Relaxed structures from a DFT study of Ga on Al's site in AlSb (F-43m); neutral

They can include metastable forms, forms that only their symmetry keeps from distorting, and reference structures, such as a clean host or a free molecule. Many lattices were held, and may come from another functional.

A supercell with the defect (31 Al, 1 Ga and 32 Sb atoms), relaxed in r2SCAN:
64
Lattice="0 12.3673 0 -12.3673 0 0 0 0 12.3673" pbc="T T T"
Al -6.184 0.001 0
Ga 0.001 0 0.001
Al -3.089 3.09 0.002
Al -6.184 6.184 0
Al 0 6.185 0
Al -9.279 9.279 0.001
Al -3.088 9.279 -0.001
Sb -10.826 1.537 1.537
Sb -4.638 1.546 1.546
Sb -7.731 4.636 1.546
Sb -1.546 4.638 1.546
Sb -10.821 7.73 1.547
Sb -4.636 7.731 1.546
Sb -7.729 10.821 1.546
Sb -1.538 10.83 1.539
Al -3.089 0.002 3.089
Al -6.184 3.092 3.092
Al 0 3.087 3.086
Al -9.275 6.183 3.092
Al -3.092 6.184 3.092
Al -6.184 9.275 3.092
Al 0.001 9.279 3.089
Al -9.278 12.365 3.089
Sb -7.731 1.545 4.637
Sb -1.546 1.546 4.638
Sb -10.822 4.635 4.635
Sb -4.638 4.638 4.638
Sb -7.73 7.729 4.638
Sb -1.546 7.731 4.637
Sb -10.822 10.821 4.639
Sb -4.637 10.821 4.636
Al -6.183 0 6.184
Al 0 0.001 6.184
Al -9.276 3.092 6.183
Al -3.092 3.092 6.184
Al -6.184 6.184 6.184
Al 0 6.183 6.183
Al -9.275 9.276 6.184
Al -3.092 9.276 6.183
Sb -10.821 1.546 7.73
Sb -4.636 1.546 7.731
Sb -7.73 4.638 7.729
Sb -1.545 4.636 7.731
Sb -10.822 7.731 7.731
Sb -4.638 7.729 7.73
Sb -7.731 10.822 7.732
Sb -1.546 10.821 7.73
Al -9.279 0.002 9.279
Al -3.088 -0.001 9.279
Al -6.183 3.092 9.275
Al 0.001 3.088 9.279
Al -9.275 6.184 9.275
Al -3.091 6.184 9.275
Al -6.184 9.276 9.275
Al -0.001 9.279 9.279
Sb -7.729 1.546 10.821
Sb -1.539 1.539 10.831
Sb -10.822 4.638 10.822
Sb -4.637 4.636 10.821
Sb -7.731 7.731 10.822
Sb -1.546 7.73 10.822
Sb -10.829 10.83 10.83
Sb -4.638 10.821 10.822
Al -9.278 3.089 12.365

A supercell with the defect (107 Al, 1 Ga and 108 Sb atoms), relaxed in r2SCAN:
216
Lattice="0 18.5509 0 -18.5509 0 0 0 0 18.5509" pbc="T T T"
Al -12.367 0 0
Al -6.183 0 0
Ga -0.002 0 0.001
Al -9.275 3.092 0
Al -3.089 3.089 0.002
Al -12.368 6.182 0
Al -6.182 6.183 -0.001
Al 0 6.184 0
Al -15.459 9.276 0
Al -9.275 9.276 0
Al -3.092 9.276 0
Al -12.368 12.369 0
Al -6.182 12.369 0
Al 0 12.368 0
Al -15.463 15.463 0.001
Al -9.275 15.459 0
Al -3.088 15.463 -0.001
Sb -17.013 1.536 1.536
Sb -10.821 1.546 1.546
Sb -4.638 1.546 1.546
Sb -13.915 4.635 1.546
Sb -7.73 4.638 1.546
Sb -1.546 4.638 1.546
Sb -17.005 7.729 1.546
Sb -10.822 7.729 1.546
Sb -4.638 7.729 1.546
Sb -13.913 10.821 1.546
Sb -7.729 10.822 1.546
Sb -1.546 10.821 1.546
Sb -17.005 13.913 1.546
Sb -10.821 13.913 1.546
Sb -4.636 13.915 1.546
Sb -13.913 17.005 1.546
Sb -7.73 17.005 1.546
Sb -1.54 17.014 1.54
Al -15.463 -0.001 3.088
Al -9.275 0 3.091
Al -3.089 0.003 3.089
Al -12.367 3.092 3.091
Al -6.184 3.092 3.092
Al 0 3.087 3.087
Al -15.459 6.183 3.091
Al -9.275 6.184 3.091
Al -3.092 6.184 3.092
Al -12.367 9.275 3.091
Al -6.184 9.276 3.091
Al 0 9.276 3.091
Al -15.459 12.368 3.092
Al -9.275 12.367 3.092
Al -3.092 12.368 3.092
Al -12.367 15.459 3.092
Al -6.184 15.459 3.091
Al 0.001 15.463 3.088
Sb -13.915 1.545 4.635
Sb -7.73 1.546 4.638
Sb -1.546 1.546 4.638
Sb -17.005 4.634 4.635
Sb -10.821 4.637 4.638
Sb -4.638 4.638 4.638
Sb -13.913 7.729 4.638
Sb -7.73 7.729 4.638
Sb -1.546 7.729 4.638
Sb -17.005 10.821 4.638
Sb -10.822 10.821 4.638
Sb -4.638 10.821 4.638
Sb -13.913 13.913 4.638
Sb -7.73 13.913 4.638
Sb -1.546 13.915 4.636
Sb -17.005 17.005 4.638
Sb -10.821 17.005 4.638
Sb -4.636 17.005 4.636
Al -12.368 0 6.182
Al -6.183 0 6.182
Al 0 0 6.183
Al -15.459 3.091 6.183
Al -9.275 3.092 6.183
Al -3.092 3.092 6.184
Al -12.367 6.184 6.183
Al -6.184 6.184 6.183
Al 0 6.182 6.182
Al -15.459 9.275 6.183
Al -9.275 9.276 6.183
Al -3.092 9.276 6.183
Al -12.367 12.367 6.184
Al -6.184 12.367 6.183
Al 0 12.369 6.182
Al -15.459 15.459 6.183
Al -9.275 15.459 6.183
Al -3.092 15.459 6.183
Sb -17.005 1.546 7.729
Sb -10.822 1.545 7.729
Sb -4.638 1.546 7.73
Sb -13.913 4.637 7.729
Sb -7.73 4.637 7.73
Sb -1.546 4.638 7.73
Sb -17.005 7.728 7.729
Sb -10.821 7.729 7.73
Sb -4.638 7.729 7.73
Sb -13.913 10.821 7.73
Sb -7.73 10.821 7.73
Sb -1.546 10.822 7.729
Sb -17.005 13.913 7.73
Sb -10.821 13.913 7.73
Sb -4.638 13.913 7.73
Sb -13.913 17.005 7.73
Sb -7.729 17.005 7.729
Sb -1.546 17.005 7.73
Al -15.459 0 9.275
Al -9.275 0 9.275
Al -3.092 0 9.275
Al -12.367 3.092 9.275
Al -6.184 3.092 9.275
Al 0 3.092 9.275
Al -15.459 6.184 9.275
Al -9.275 6.184 9.275
Al -3.092 6.184 9.275
Al -12.367 9.276 9.275
Al -6.184 9.276 9.275
Al 0 9.276 9.275
Al -15.459 12.368 9.275
Al -9.275 12.367 9.275
Al -3.092 12.368 9.275
Al -12.367 15.459 9.275
Al -6.183 15.459 9.275
Al 0 15.459 9.275
Sb -13.913 1.546 10.822
Sb -7.729 1.546 10.822
Sb -1.546 1.546 10.822
Sb -17.005 4.637 10.822
Sb -10.822 4.637 10.821
Sb -4.638 4.637 10.822
Sb -13.913 7.729 10.821
Sb -7.73 7.729 10.821
Sb -1.546 7.729 10.822
Sb -17.005 10.822 10.822
Sb -10.821 10.821 10.822
Sb -4.638 10.821 10.822
Sb -13.913 13.913 10.822
Sb -7.73 13.913 10.822
Sb -1.546 13.913 10.822
Sb -17.005 17.005 10.822
Sb -10.822 17.005 10.822
Sb -4.638 17.005 10.822
Al -12.368 0 12.368
Al -6.182 0 12.368
Al 0 0 12.368
Al -15.459 3.092 12.367
Al -9.275 3.092 12.367
Al -3.092 3.092 12.368
Al -12.367 6.184 12.367
Al -6.183 6.184 12.367
Al 0 6.183 12.368
Al -15.459 9.276 12.367
Al -9.275 9.276 12.367
Al -3.091 9.276 12.367
Al -12.367 12.368 12.367
Al -6.183 12.367 12.367
Al 0 12.369 12.369
Al -15.459 15.46 12.368
Al -9.275 15.459 12.367
Al -3.092 15.459 12.367
Sb -17.005 1.546 13.913
Sb -10.821 1.546 13.913
Sb -4.636 1.546 13.916
Sb -13.913 4.638 13.913
Sb -7.729 4.637 13.913
Sb -1.546 4.635 13.916
Sb -17.005 7.729 13.913
Sb -10.821 7.729 13.913
Sb -4.638 7.729 13.913
Sb -13.913 10.822 13.914
Sb -7.73 10.821 13.913
Sb -1.546 10.822 13.914
Sb -17.005 13.916 13.916
Sb -10.821 13.913 13.914
Sb -4.638 13.913 13.913
Sb -13.915 17.005 13.916
Sb -7.729 17.005 13.914
Sb -1.546 17.005 13.914
Al -15.462 0.002 15.463
Al -9.275 0 15.459
Al -3.088 0 15.463
Al -12.367 3.092 15.459
Al -6.183 3.092 15.459
Al 0.001 3.088 15.463
Al -15.459 6.184 15.459
Al -9.275 6.184 15.459
Al -3.092 6.183 15.459
Al -12.367 9.276 15.459
Al -6.183 9.276 15.459
Al 0 9.276 15.459
Al -15.459 12.369 15.459
Al -9.275 12.368 15.459
Al -3.092 12.368 15.459
Al -12.367 15.46 15.459
Al -6.183 15.459 15.459
Al 0 15.464 15.464
Sb -13.913 1.546 17.005
Sb -7.729 1.546 17.005
Sb -1.539 1.539 17.015
Sb -17.005 4.638 17.005
Sb -10.821 4.637 17.005
Sb -4.636 4.635 17.005
Sb -13.913 7.729 17.005
Sb -7.729 7.729 17.005
Sb -1.546 7.729 17.005
Sb -17.005 10.822 17.005
Sb -10.822 10.822 17.006
Sb -4.638 10.821 17.005
Sb -13.915 13.916 17.006
Sb -7.729 13.913 17.005
Sb -1.546 13.914 17.006
Sb -17.013 17.015 17.015
Sb -10.821 17.005 17.005
Sb -4.638 17.005 17.005
Al -15.463 3.088 18.549

A supercell with the defect (31 Al, 1 Ga and 32 Sb atoms), relaxed in HSE06 with r2SCAN's correction to the forces for the k-mesh:
64
Lattice="0 12.3073 0 -12.3073 0 0 0 0 12.3073" pbc="T T T"
Ga -12.305 -0.001 0.001
Al -6.153 0.002 -0.001
Al -3.075 3.076 0
Al -6.157 6.153 0.001
Al 0.001 6.155 -0.001
Al -9.233 9.234 0.002
Al -3.074 9.233 -0.001
Sb -10.772 1.533 1.533
Sb -4.615 1.539 1.538
Sb -7.695 4.611 1.541
Sb -1.539 4.617 1.537
Sb -10.769 7.692 1.54
Sb -4.615 7.693 1.538
Sb -7.691 10.77 1.538
Sb -1.533 10.773 1.535
Al -9.231 0 3.075
Al -3.075 0.001 3.074
Al -6.153 3.076 3.078
Al -0.002 3.073 3.071
Al -9.231 6.153 3.078
Al -3.077 6.155 3.076
Al -6.153 9.231 3.076
Al 0.001 9.233 3.075
Sb -7.692 1.538 4.616
Sb -1.539 1.539 4.615
Sb -10.772 4.611 4.611
Sb -4.615 4.616 4.616
Sb -7.692 7.692 4.615
Sb -1.539 7.693 4.615
Sb -10.769 10.769 4.616
Sb -4.615 10.769 4.615
Al -6.153 0 6.157
Al 0.001 0.001 6.153
Al -9.231 3.078 6.152
Al -3.076 3.077 6.154
Al -6.153 6.155 6.153
Al -0.001 6.151 6.153
Al -9.229 9.232 6.154
Al -3.077 9.231 6.153
Sb -10.768 1.539 7.692
Sb -4.611 1.539 7.696
Sb -7.692 4.616 7.691
Sb -1.539 4.612 7.696
Sb -10.769 7.692 7.691
Sb -4.615 7.692 7.693
Sb -7.694 10.769 7.697
Sb -1.538 10.769 7.691
Al -9.234 0.002 9.234
Al -3.072 -0.001 9.234
Al -12.305 3.074 9.233
Al -6.153 3.078 9.229
Al -9.23 6.155 9.229
Al -3.077 6.154 9.23
Al -6.154 9.23 9.232
Al 0 9.232 9.23
Sb -7.692 1.539 10.768
Sb -1.532 1.534 10.775
Sb -10.769 4.616 10.769
Sb -4.616 4.615 10.769
Sb -7.697 7.694 10.77
Sb -1.538 7.692 10.769
Sb -10.775 10.772 10.774
Sb -4.615 10.769 10.769
Al -9.232 3.075 12.305

A supercell with the defect (31 Al, 1 Ga and 32 Sb atoms), relaxed in PBEsol with r2SCAN's correction to the forces for the k-mesh:
64
Lattice="0 12.3379 0 -12.3379 0 0 0 0 12.3379" pbc="T T T"
Al -6.169 0 0
Ga 0 0 0
Al -3.079 3.079 0.002
Al -6.169 6.169 0
Al 0 6.169 0
Al -9.259 9.259 0.002
Sb -10.806 1.532 1.532
Sb -4.628 1.543 1.543
Sb -7.716 4.622 1.54
Sb -1.543 4.628 1.543
Sb -10.795 7.71 1.543
Sb -4.622 7.716 1.54
Sb -7.71 10.795 1.543
Sb -1.532 10.806 1.532
Al -3.079 0.003 3.079
Al -6.171 3.085 3.084
Al -0.002 3.079 3.079
Al -9.253 6.167 3.084
Al -3.085 6.171 3.084
Al -12.335 9.259 3.079
Al -6.167 9.253 3.084
Al -9.259 12.335 3.079
Sb -7.716 1.54 4.622
Sb -1.543 1.543 4.628
Sb -10.798 4.622 4.622
Sb -4.627 4.627 4.627
Sb -7.711 7.711 4.627
Sb -1.54 7.716 4.622
Sb -10.795 10.795 4.628
Sb -4.622 10.798 4.622
Al -6.169 0 6.169
Al 0 0 6.169
Al -9.253 3.085 6.167
Al -3.085 3.085 6.171
Al -6.169 6.169 6.169
Al 0 6.169 6.169
Al -9.253 9.253 6.171
Al -3.085 9.253 6.167
Sb -10.795 1.543 7.71
Sb -4.622 1.54 7.716
Sb -7.711 4.627 7.711
Sb -1.54 4.622 7.716
Sb -10.798 7.716 7.716
Sb -4.627 7.711 7.711
Sb -7.716 10.798 7.716
Sb -1.543 10.795 7.71
Al -9.259 0.003 9.259
Al -12.335 3.079 9.259
Al -6.167 3.085 9.253
Al -9.253 6.171 9.253
Al -3.085 6.167 9.253
Al -6.171 9.253 9.253
Al -0.002 9.259 9.259
Al -3.079 12.335 9.259
Sb -7.71 1.543 10.795
Sb -1.532 1.532 10.806
Sb -10.795 4.628 10.795
Sb -4.622 4.622 10.798
Sb -7.716 7.716 10.798
Sb -1.543 7.71 10.795
Sb -10.806 10.806 10.806
Sb -4.628 10.795 10.795
Al -9.259 3.079 12.335
Al -3.079 9.259 12.335
